Relaxed structures: Ni3Al

In Ni3Al, one Ni atom in 24 was replaced by Mg or Pb. All runs used one cell of 32 atoms, in which the atoms and the lattice relaxed.

Mg substituting for Ni in Ni3Al (Pm-3m), 1 in 24, spin-polarized, relaxed in PBEsol (our DFT code):
{"group": "P4/mmm", "cell": {"a": 7.129, "c": 6.979}, "sites": [["Al", "4j", 0.2621, 0.2621, 0], ["Al", "4k", 0.2482, 0.2482, 0.5], ["Mg", "1a", 0, 0, 0], ["Ni", "1b", 0, 0, 0.5], ["Ni", "1c", 0.5, 0.5, 0], ["Ni", "1d", 0.5, 0.5, 0.5], ["Ni", "2e", 0, 0.5, 0.5], ["Ni", "2f", 0, 0.5, 0], ["Ni", "8s", 0, 0.2541, 0.25], ["Ni", "8t", 0.2506, 0.5, 0.2544]]}

Mg substituting for Ni in Ni3Al (Pm-3m), 1 in 24, spin-polarized, relaxed in BEEF-vdW (VASP):
{"group": "P4/mmm", "cell": {"a": 7.261, "c": 7.082}, "sites": [["Al", "4j", 0.2626, 0.2626, 0], ["Al", "4k", 0.2479, 0.2479, 0.5], ["Mg", "1a", 0, 0, 0], ["Ni", "1b", 0, 0, 0.5], ["Ni", "1c", 0.5, 0.5, 0], ["Ni", "1d", 0.5, 0.5, 0.5], ["Ni", "2e", 0, 0.5, 0.5], ["Ni", "2f", 0, 0.5, 0], ["Ni", "8s", 0, 0.2537, 0.2493], ["Ni", "8t", 0.2505, 0.5, 0.2547]]}

Mg substituting for Ni in Ni3Al (Pm-3m), 1 in 24, spin-polarized, relaxed in r2SCAN (our DFT code) (doubtful):
{"group": "P4/mmm", "cell": {"a": 7.146, "c": 6.988}, "sites": [["Al", "4j", 0.2623, 0.2623, 0], ["Al", "4k", 0.2484, 0.2484, 0.5], ["Mg", "1a", 0, 0, 0], ["Ni", "1b", 0, 0, 0.5], ["Ni", "1c", 0.5, 0.5, 0], ["Ni", "1d", 0.5, 0.5, 0.5], ["Ni", "2e", 0, 0.5, 0.5], ["Ni", "2f", 0, 0.5, 0], ["Ni", "8s", 0, 0.254, 0.2506], ["Ni", "8t", 0.2505, 0.5, 0.2546]]}

Mg substituting for Ni in Ni3Al (Pm-3m), 1 in 24, spin-polarized, relaxed in HSEsol (our DFT code) (doubtful):
{"group": "P4/mmm", "cell": {"a": 7.106, "c": 6.929}, "sites": [["Al", "4j", 0.2633, 0.2633, 0], ["Al", "4k", 0.2476, 0.2476, 0.5], ["Mg", "1a", 0, 0, 0], ["Ni", "1b", 0, 0, 0.5], ["Ni", "1c", 0.5, 0.5, 0], ["Ni", "1d", 0.5, 0.5, 0.5], ["Ni", "2e", 0, 0.5, 0.5], ["Ni", "2f", 0, 0.5, 0], ["Ni", "8s", 0, 0.2534, 0.2506], ["Ni", "8t", 0.2504, 0.5, 0.2553]]}

Mg substituting for Ni in Ni3Al (Pm-3m), 1 in 24, spin-polarized, relaxed in HSE06 (our DFT code) (doubtful):
{"group": "P4/mmm", "cell": {"a": 7.177, "c": 7.009}, "sites": [["Al", "4j", 0.2632, 0.2632, 0], ["Al", "4k", 0.2474, 0.2474, 0.5], ["Mg", "1a", 0, 0, 0], ["Ni", "1b", 0, 0, 0.5], ["Ni", "1c", 0.5, 0.5, 0], ["Ni", "1d", 0.5, 0.5, 0.5], ["Ni", "2e", 0, 0.5, 0.5], ["Ni", "2f", 0, 0.5, 0], ["Ni", "8s", 0, 0.2532, 0.2502], ["Ni", "8t", 0.2504, 0.5, 0.2552]]}

Pb substituting for Ni in Ni3Al (Pm-3m), 1 in 24, spin-polarized, relaxed in PBEsol (our DFT code):
{"group": "P4/mmm", "cell": {"a": 7.205, "c": 6.964}, "sites": [["Al", "4j", 0.2696, 0.2696, 0], ["Al", "4k", 0.249, 0.249, 0.5], ["Ni", "1b", 0, 0, 0.5], ["Ni", "1c", 0.5, 0.5, 0], ["Ni", "1d", 0.5, 0.5, 0.5], ["Ni", "2e", 0, 0.5, 0.5], ["Ni", "2f", 0, 0.5, 0], ["Ni", "8s", 0, 0.2591, 0.2538], ["Ni", "8t", 0.2511, 0.5, 0.2559], ["Pb", "1a", 0, 0, 0]]}

Pb substituting for Ni in Ni3Al (Pm-3m), 1 in 24, spin-polarized, relaxed in BEEF-vdW (VASP) (doubtful):
{"group": "P4/mmm", "cell": {"a": 7.334, "c": 7.085}, "sites": [["Al", "4j", 0.2703, 0.2703, 0], ["Al", "4k", 0.2491, 0.2491, 0.5], ["Ni", "1b", 0, 0, 0.5], ["Ni", "1c", 0.5, 0.5, 0], ["Ni", "1d", 0.5, 0.5, 0.5], ["Ni", "2e", 0, 0.5, 0.5], ["Ni", "2f", 0, 0.5, 0], ["Ni", "8s", 0, 0.2594, 0.2543], ["Ni", "8t", 0.2512, 0.5, 0.2561], ["Pb", "1a", 0, 0, 0]]}

Pb substituting for Ni in Ni3Al (Pm-3m), 1 in 24, spin-polarized, relaxed in r2SCAN (our DFT code) (doubtful):
{"group": "P4/mmm", "cell": {"a": 7.214, "c": 6.992}, "sites": [["Al", "4j", 0.27, 0.27, 0], ["Al", "4k", 0.2492, 0.2492, 0.5], ["Ni", "1b", 0, 0, 0.5], ["Ni", "1c", 0.5, 0.5, 0], ["Ni", "1d", 0.5, 0.5, 0.5], ["Ni", "2e", 0, 0.5, 0.5], ["Ni", "2f", 0, 0.5, 0], ["Ni", "8s", 0, 0.259, 0.2546], ["Ni", "8t", 0.2509, 0.5, 0.2561], ["Pb", "1a", 0, 0, 0]]}
